Relaxed structures: Cr4PtRh11

A second Pt atom was put on Rh sites at different distances from the first, in Pt-doped CrRh3. All runs used one cell of 16 atoms, in which the atoms and the lattice relaxed.

Cr4PtRh11 (I4/mmm), spin-polarized, relaxed in r2SCAN:
{"group": "I4/mmm", "cell": {"a": 7.588, "c": 7.588}, "sites": [["Cr", "8h", 0.2485, 0.2485, 0.5], ["Pt", "2a", 0, 0, 0], ["Rh", "2b", 0, 0, 0.5], ["Rh", "4c", 0, 0.5, 0], ["Rh", "16n", 0, 0.251, 0.2516]]}

Cr2PtRh5 (Fmm2), close pair, spin-polarized, relaxed in r2SCAN:
{"group": "Fmm2", "cell": {"a": 7.605, "b": 10.751, "c": 10.756}, "sites": [["Cr", "8b", 0.25, 0.25, 0.4983], ["Cr", "8d", 0.247, 0, 0.2514], ["Pt", "8c", 0, 0.1262, 0.6248], ["Rh", "8b", 0.25, 0.25, 0.2517], ["Rh", "8c", 0, 0.1236, 0.1253], ["Rh", "8c", 0, 0.1247, 0.3738], ["Rh", "8c", 0, 0.1253, 0.8762], ["Rh", "8d", 0.2481, 0, 0.9985]]}

Cr2PtRh5 (P4/mmm), far pair, spin-polarized, relaxed in r2SCAN:
{"group": "P4/mmm", "cell": {"a": 5.377, "c": 3.801}, "sites": [["Cr", "2f", 0, 0.5, 0], ["Pt", "1c", 0.5, 0.5, 0], ["Rh", "1a", 0, 0, 0], ["Rh", "4k", 0.2481, 0.2481, 0.5]]}
